Computed properties of MnNi4Al3 (P4/mmm)

This crystal was derived from MnFe4Al3 (P4/mmm) by replacing Fe by Ni.

How was it computed?
VASP relaxed the cell in PBEsol, with PBE PAW potentials (Al, Mn_pv, Ni), a 500 eV cutoff, Gaussian smearing of 0.1 eV. That geometry also served for the hybrid HSE06 (our DFT code).

Computing times, on virtual CPUs of a shared AMD EPYC server
Method | k-points | One run
PBEsol (VASP) | 12×12×3 | not given
TM (VASP) | 12×12×3 | not given
MS2 (GPAW) | 12×12×3 | 29 min on 8 CPUs
HSE06 (our DFT code) | 10×10×3 | not given
PBEsol+DMFT (w2dynamics) | 12×12×4 | not given
One run is the wall time to compute the 8-atom cell from scratch, at fixed geometry with those k-points, plus any analysis of its bands, orbitals and charges, which differs between methods. DMFT's k-points and times are for primitive cells, which can have fewer atoms, and one run covers its bands and all the iterations of its loop.

The formation energy's elemental references include antiferromagnetic fcc Mn. The anisotropy is the energy with the spins across an axis, as a mean over such directions, less that with them along it. Here that axis is the crystal's main axis of symmetry. It is the spin-orbit part alone, with no dipolar or shape energy, for a perfectly ordered crystal at 0 K, from the magnetic force theorem on a finer k-mesh than the one listed (in the first method, 23×23×6). In tests on 17 metals, PBEsol gave the measured sign for 16, but came within a factor of two for only 10. HSE06 tends to make a metal's bands too wide and its moments too large, so a GGA is often nearer to measurement. Bulk MnNi4Al3 was computed with parallel spins. At its relaxed geometry under PBEsol, one antiparallel start ends within 15 meV per magnetic atom, so the true order is left open.

What does the calculation predict?
Method | Formation energy (eV/atom) | Spin moment per atom (μB) | Volume per atom (Å³) | Magnetocrystalline anisotropy (positive for an easy axis), in meV/atom
PBEsol | −0.505 | 0.52 | 11.75 | −0.004
HSE06 | n/a | 0.67 | n/a | n/a

It has no band gap in PBEsol. It has none in HSE06 either. r2SCAN in our DFT code has no result, as it relaxes the parent to another structure. Dynamical mean-field theory (PBEsol+DMFT in w2dynamics; U = 6 eV and J = 0.76 eV on Mn d; U = 8.5 eV and J = 0.93 eV on Ni d) describes the paramagnet at 600 K. Such results depend on U and J. The paramagnet is a bad metal, in which d electrons of Mn scatter too strongly to form quasiparticles, so it has no mass enhancement. It has unscreened d moments of up to 3.6 μB.

What is known of its stability?
At 0 K, PBEsol in our DFT code finds no imaginary vibration at the zone centre.

Where are the atoms?
The crystal is tetragonal (P4/mmm). Its primitive cell in extended XYZ format, in Å:
8
Lattice="0 2.0291 -2.0291 0 2.0291 2.0291 11.4135 0 0" pbc="T T T"
Al 5.707 0 0
Al 2.836 0 0
Al 8.577 0 0
Mn 0 0 0
Ni 1.428 2.029 0
Ni 9.985 2.029 0
Ni 4.281 2.029 0
Ni 7.132 2.029 0